Relaxed structures: SrPdBi2O6

In SrPdBi2O6, every Sr atom was replaced by Ca or Ba. Each began in the structure of SrPdBi2O6, and the atoms and the lattice relaxed within its symmetry.

SrPdBi2O6 (R3), relaxed in BEEF-vdW (VASP):
{"group": "R3", "cell": {"a": 5.985, "c": 15.22}, "sites": [["Bi", "3a", 0, 0, 0.2183], ["Bi", "3a", 0, 0, 0.7288], ["O", "9b", 0.0082, 0.7454, 0.6071], ["O", "9b", 0.0528, 0.3344, 0.1187], ["Pd", "3a", 0, 0, 0.5218], ["Sr", "3a", 0, 0, 0.9993]]}

CaPdBi2O6 (R3), relaxed in BEEF-vdW (VASP):
{"group": "R3", "cell": {"a": 5.875, "c": 14.805}, "sites": [["Bi", "3a", 0, 0, 0.2233], ["Bi", "3a", 0, 0, 0.7299], ["Ca", "3a", 0, 0, 0.0046], ["O", "9b", 0.0056, 0.4053, 0.7824], ["O", "9b", 0.0394, 0.7568, 0.6069], ["Pd", "3a", 0, 0, 0.52]]}

BaPdBi2O6 (R3), relaxed in PBEsol (our DFT code):
{"group": "R3", "cell": {"a": 5.765, "c": 16.773}, "sites": [["Ba", "3a", 0, 0, 0.9426], ["Bi", "3a", 0, 0, 0.19], ["Bi", "3a", 0, 0, 0.7296], ["O", "9b", 0.0873, 0.3392, 0.4764], ["O", "9b", 0.1289, 0.7835, 0.2729], ["Pd", "3a", 0, 0, 0.5357]]}

BaPdBi2O6 (R3), relaxed in BEEF-vdW (VASP):
{"group": "R3", "cell": {"a": 5.896, "c": 17.123}, "sites": [["Ba", "3a", 0, 0, 0.0562], ["Bi", "3a", 0, 0, 0.2684], ["Bi", "3a", 0, 0, 0.808], ["O", "9b", 0.0073, 0.412, 0.8582], ["O", "9b", 0.0135, 0.5556, 0.0607], ["Pd", "3a", 0, 0, 0.4652]]}

BaPdBi2O6 (R3), relaxed in r2SCAN+D3(BJ)-ATM (our DFT code):
{"group": "R3", "cell": {"a": 5.774, "c": 16.916}, "sites": [["Ba", "3a", 0, 0, 0.9458], ["Bi", "3a", 0, 0, 0.19], ["Bi", "3a", 0, 0, 0.7328], ["O", "9b", 0.0951, 0.3404, 0.4762], ["O", "9b", 0.1305, 0.7891, 0.2709], ["Pd", "3a", 0, 0, 0.5355]]}

CaPdBi2O6 (R3), held on the lattice of SrPdBi2O6, relaxed in r2SCAN (our DFT code):
{"group": "R3", "cell": {"a": 5.919, "c": 14.799}, "sites": [["Bi", "3a", 0, 0, 0.2173], ["Bi", "3a", 0, 0, 0.7237], ["Ca", "3a", 0, 0, 0.0036], ["O", "9b", 0.0082, 0.4215, 0.7849], ["O", "9b", 0.053, 0.7733, 0.6082], ["Pd", "3a", 0, 0, 0.5215]]}

CaPdBi2O6 (R3), held on the lattice of SrPdBi2O6, relaxed in PBEsol (our DFT code):
{"group": "R3", "cell": {"a": 5.869, "c": 14.841}, "sites": [["Bi", "3a", 0, 0, 0.2743], ["Bi", "3a", 0, 0, 0.7807], ["Ca", "3a", 0, 0, 0.9954], ["O", "9b", 0.0799, 0.338, 0.549], ["O", "9b", 0.0991, 0.7132, 0.0595], ["Pd", "3a", 0, 0, 0.4786]]}

CaPdBi2O6 (R3), held on the lattice of SrPdBi2O6, relaxed in BEEF-vdW (VASP):
{"group": "R3", "cell": {"a": 5.983, "c": 15.227}, "sites": [["Bi", "3a", 0, 0, 0.217], ["Bi", "3a", 0, 0, 0.7238], ["Ca", "3a", 0, 0, 0.0033], ["O", "9b", 0.0075, 0.4107, 0.7848], ["O", "9b", 0.0424, 0.7626, 0.6084], ["Pd", "3a", 0, 0, 0.5219]]}
